Relaxed structures: Nb3Ge

In Nb3Ge, one Nb atom in 24 was replaced by Zr, Mo or W. All runs used one cell of 32 atoms, in which the atoms and the lattice relaxed.

Zr substituting for Nb in Nb3Ge (Pm-3n), 1 in 24, relaxed in r2SCAN:
{"group": "I-4m2", "cell": {"a": 10.322, "c": 10.318}, "sites": [["Ge", "8i", 0, 0.2471, 0.8756], ["Ge", "8i", 0, 0.2481, 0.3742], ["Nb", "2a", 0, 0, 0], ["Nb", "2b", 0, 0, 0.5], ["Nb", "2c", 0, 0.5, 0.25], ["Nb", "4e", 0, 0, 0.2496], ["Nb", "4f", 0, 0.5, 0.0074], ["Nb", "16j", 0.1254, 0.2497, 0.1256], ["Nb", "16j", 0.1256, 0.2487, 0.623], ["Zr", "2d", 0, 0.5, 0.75]]}

Zr substituting for Nb in Nb3Ge (Pm-3n), 1 in 24, relaxed in PBE:
{"group": "I-4m2", "cell": {"a": 10.351, "c": 10.353}, "sites": [["Ge", "8i", 0, 0.2472, 0.8757], ["Ge", "8i", 0, 0.2484, 0.3743], ["Nb", "2a", 0, 0, 0], ["Nb", "2b", 0, 0, 0.5], ["Nb", "2c", 0, 0.5, 0.25], ["Nb", "4e", 0, 0, 0.2497], ["Nb", "4f", 0, 0.5, 0.0064], ["Nb", "16j", 0.1251, 0.2496, 0.1257], ["Nb", "16j", 0.1255, 0.2487, 0.623], ["Zr", "2d", 0, 0.5, 0.75]]}

Mo substituting for Nb in Nb3Ge (Pm-3n), 1 in 24, relaxed in r2SCAN:
{"group": "I-4m2", "cell": {"a": 10.253, "c": 10.31}, "sites": [["Ge", "8i", 0, 0.2509, 0.8752], ["Ge", "8i", 0, 0.251, 0.3754], ["Mo", "2d", 0, 0.5, 0.75], ["Nb", "2a", 0, 0, 0], ["Nb", "2b", 0, 0, 0.5], ["Nb", "2c", 0, 0.5, 0.25], ["Nb", "4e", 0, 0, 0.2502], ["Nb", "4f", 0, 0.5, 0.5045], ["Nb", "16j", 0.1231, 0.2505, 0.6263], ["Nb", "16j", 0.1239, 0.2504, 0.1244]]}

Mo substituting for Nb in Nb3Ge (Pm-3n), 1 in 24, relaxed in PBE:
{"group": "I-4m2", "cell": {"a": 10.299, "c": 10.32}, "sites": [["Ge", "8i", 0, 0.251, 0.3753], ["Ge", "8i", 0, 0.251, 0.8751], ["Mo", "2d", 0, 0.5, 0.75], ["Nb", "2a", 0, 0, 0], ["Nb", "2b", 0, 0, 0.5], ["Nb", "2c", 0, 0.5, 0.25], ["Nb", "4e", 0, 0, 0.25], ["Nb", "4f", 0, 0.5, 0.5041], ["Nb", "16j", 0.1239, 0.2504, 0.6261], ["Nb", "16j", 0.1249, 0.2504, 0.1245]]}

W substituting for Nb in Nb3Ge (Pm-3n), 1 in 24, relaxed in r2SCAN:
{"group": "I-4m2", "cell": {"a": 10.242, "c": 10.341}, "sites": [["Ge", "8i", 0, 0.2506, 0.3754], ["Ge", "8i", 0, 0.2513, 0.8753], ["Nb", "2a", 0, 0, 0], ["Nb", "2b", 0, 0, 0.5], ["Nb", "2c", 0, 0.5, 0.25], ["Nb", "4e", 0, 0, 0.2501], ["Nb", "4f", 0, 0.5, 0.502], ["Nb", "16j", 0.1223, 0.2514, 0.6266], ["Nb", "16j", 0.1232, 0.2501, 0.1244], ["W", "2d", 0, 0.5, 0.75]]}

W substituting for Nb in Nb3Ge (Pm-3n), 1 in 24, relaxed in PBE:
{"group": "I-4m2", "cell": {"a": 10.29, "c": 10.342}, "sites": [["Ge", "8i", 0, 0.2507, 0.3753], ["Ge", "8i", 0, 0.2514, 0.8754], ["Nb", "2a", 0, 0, 0], ["Nb", "2b", 0, 0, 0.5], ["Nb", "2c", 0, 0.5, 0.25], ["Nb", "4e", 0, 0, 0.2501], ["Nb", "4f", 0, 0.5, 0.5015], ["Nb", "16j", 0.1233, 0.2513, 0.6265], ["Nb", "16j", 0.1245, 0.25, 0.1245], ["W", "2d", 0, 0.5, 0.75]]}

W substituting for Nb in Nb3Ge (Pm-3n), 1 in 24, relaxed in r2SCAN+rVV10:
{"group": "I-4m2", "cell": {"a": 10.221, "c": 10.308}, "sites": [["Ge", "8i", 0, 0.2504, 0.3753], ["Ge", "8i", 0, 0.2514, 0.8753], ["Nb", "2a", 0, 0, 0], ["Nb", "2b", 0, 0, 0.5], ["Nb", "2c", 0, 0.5, 0.25], ["Nb", "4e", 0, 0, 0.25], ["Nb", "4f", 0, 0.5, 0.5018], ["Nb", "16j", 0.1226, 0.2514, 0.6265], ["Nb", "16j", 0.1234, 0.25, 0.1245], ["W", "2d", 0, 0.5, 0.75]]}
